Relaxed structures: La7In

One point defect at a time was put into La7In: In vacancy; La vacancy (next to 2 In and 10 La); In-on-La antisite (next to 2 In and 10 La). The perfect cell has 32 atoms. Its lattice was held, and the atoms relaxed.

La7In (Fm-3m), relaxed in r2SCAN:
{"group": "Fm-3m", "cell": {"a": 10.306}, "sites": [["In", "4b", 0, 0, 0.5], ["La", "4a", 0, 0, 0], ["La", "24d", 0, 0.25, 0.25]]}

La7In (Fm-3m), relaxed in r2SCAN+SOC:
{"group": "Fm-3m", "cell": {"a": 10.308}, "sites": [["In", "4b", 0, 0, 0.5], ["La", "4a", 0, 0, 0], ["La", "24d", 0, 0.25, 0.25]]}

A neutral In vacancy in La7In (Fm-3m), 32-atom cell, relaxed in r2SCAN:
{"group": "Pm-3m", "cell": {"a": 10.306}, "sites": [["In", "3d", 0, 0, 0.5], ["La", "1a", 0, 0, 0], ["La", "3c", 0, 0.5, 0.5], ["La", "12i", 0, 0.2539, 0.2539], ["La", "12j", 0.2378, 0.2378, 0.5]]}

A neutral In vacancy in La7In (Fm-3m), 32-atom cell, relaxed in PBEsol:
{"group": "Pm-3m", "cell": {"a": 10.051}, "sites": [["In", "3d", 0, 0, 0.5], ["La", "1a", 0, 0, 0], ["La", "3c", 0, 0.5, 0.5], ["La", "12i", 0, 0.2521, 0.2521], ["La", "12j", 0.2405, 0.2405, 0.5]]}

A neutral In vacancy in La7In (Fm-3m), 32-atom cell, relaxed in r2SCAN+SOC:
{"group": "Pm-3m", "cell": {"a": 10.308}, "sites": [["In", "3d", 0, 0, 0.5], ["La", "1a", 0, 0, 0], ["La", "3c", 0, 0.5, 0.5], ["La", "12i", 0, 0.2536, 0.2536], ["La", "12j", 0.2378, 0.2378, 0.5]]}

A neutral La vacancy (next to 2 In and 10 La) in La7In (Fm-3m), 32-atom cell, relaxed in r2SCAN:
{"group": "Cmmm", "cell": {"a": 14.576, "b": 14.576, "c": 10.306}, "sites": [["In", "4g", 0.2414, 0, 0], ["In", "4j", 0, 0.2582, 0.5], ["La", "2a", 0, 0, 0], ["La", "2c", 0, 0.5, 0.5], ["La", "2d", 0, 0, 0.5], ["La", "4e", 0.25, 0.25, 0], ["La", "4f", 0.25, 0.25, 0.5], ["La", "4h", 0.2491, 0, 0.5], ["La", "4i", 0, 0.2576, 0], ["La", "16r", 0.1161, 0.3797, 0.2331], ["La", "16r", 0.125, 0.1246, 0.2574]]}

A neutral La vacancy (next to 2 In and 10 La) in La7In (Fm-3m), 32-atom cell, relaxed in PBEsol:
{"group": "Cmmm", "cell": {"a": 14.214, "b": 14.214, "c": 10.051}, "sites": [["In", "4g", 0.2447, 0, 0], ["In", "4j", 0, 0.256, 0.5], ["La", "2a", 0, 0, 0], ["La", "2c", 0, 0.5, 0.5], ["La", "2d", 0, 0, 0.5], ["La", "4e", 0.25, 0.25, 0], ["La", "4f", 0.25, 0.25, 0.5], ["La", "4h", 0.2497, 0, 0.5], ["La", "4i", 0, 0.2538, 0], ["La", "16r", 0.1184, 0.3779, 0.2385], ["La", "16r", 0.1247, 0.1244, 0.255]]}

A neutral La vacancy (next to 2 In and 10 La) in La7In (Fm-3m), 32-atom cell, relaxed in r2SCAN+SOC:
{"group": "Cmmm", "cell": {"a": 14.577, "b": 14.577, "c": 10.308}, "sites": [["In", "4g", 0.2413, 0, 0], ["In", "4j", 0, 0.2582, 0.5], ["La", "2a", 0, 0, 0], ["La", "2c", 0, 0.5, 0.5], ["La", "2d", 0, 0, 0.5], ["La", "4e", 0.25, 0.25, 0], ["La", "4f", 0.25, 0.25, 0.5], ["La", "4h", 0.2493, 0, 0.5], ["La", "4i", 0, 0.2578, 0], ["La", "16r", 0.1164, 0.3798, 0.2332], ["La", "16r", 0.1251, 0.1245, 0.2572]]}

A neutral In-on-La antisite (next to 2 In and 10 La) in La7In (Fm-3m), 32-atom cell, relaxed in r2SCAN:
{"group": "Cmmm", "cell": {"a": 14.576, "b": 14.576, "c": 10.306}, "sites": [["In", "2b", 0, 0.5, 0], ["In", "4g", 0.249, 0, 0], ["In", "4j", 0, 0.2536, 0.5], ["La", "2a", 0, 0, 0], ["La", "2c", 0, 0.5, 0.5], ["La", "2d", 0, 0, 0.5], ["La", "4e", 0.25, 0.25, 0], ["La", "4f", 0.25, 0.25, 0.5], ["La", "4h", 0.2467, 0, 0.5], ["La", "4i", 0, 0.2557, 0], ["La", "16r", 0.1144, 0.378, 0.2401], ["La", "16r", 0.123, 0.1226, 0.2553]]}

A neutral In-on-La antisite (next to 2 In and 10 La) in La7In (Fm-3m), 32-atom cell, relaxed in PBEsol:
{"group": "Cmmm", "cell": {"a": 14.214, "b": 14.214, "c": 10.051}, "sites": [["In", "2b", 0, 0.5, 0], ["In", "4g", 0.2493, 0.5, 0], ["In", "4j", 0, 0.2526, 0.5], ["La", "2a", 0, 0, 0], ["La", "2c", 0, 0.5, 0.5], ["La", "2d", 0, 0, 0.5], ["La", "4e", 0.25, 0.25, 0], ["La", "4f", 0.25, 0.25, 0.5], ["La", "4h", 0.2477, 0, 0.5], ["La", "4i", 0, 0.2531, 0], ["La", "16r", 0.1183, 0.3766, 0.2419], ["La", "16r", 0.1245, 0.1221, 0.2541]]}

A neutral In-on-La antisite (next to 2 In and 10 La) in La7In (Fm-3m), 32-atom cell, relaxed in r2SCAN+SOC:
{"group": "Cmmm", "cell": {"a": 14.577, "b": 14.577, "c": 10.308}, "sites": [["In", "2b", 0, 0.5, 0], ["In", "4g", 0.2492, 0, 0], ["In", "4j", 0, 0.2534, 0.5], ["La", "2a", 0, 0, 0], ["La", "2c", 0, 0.5, 0.5], ["La", "2d", 0, 0, 0.5], ["La", "4e", 0.25, 0.25, 0], ["La", "4f", 0.25, 0.25, 0.5], ["La", "4h", 0.2471, 0, 0.5], ["La", "4i", 0, 0.2557, 0], ["La", "16r", 0.1144, 0.3782, 0.2403], ["La", "16r", 0.1228, 0.1226, 0.2547]]}
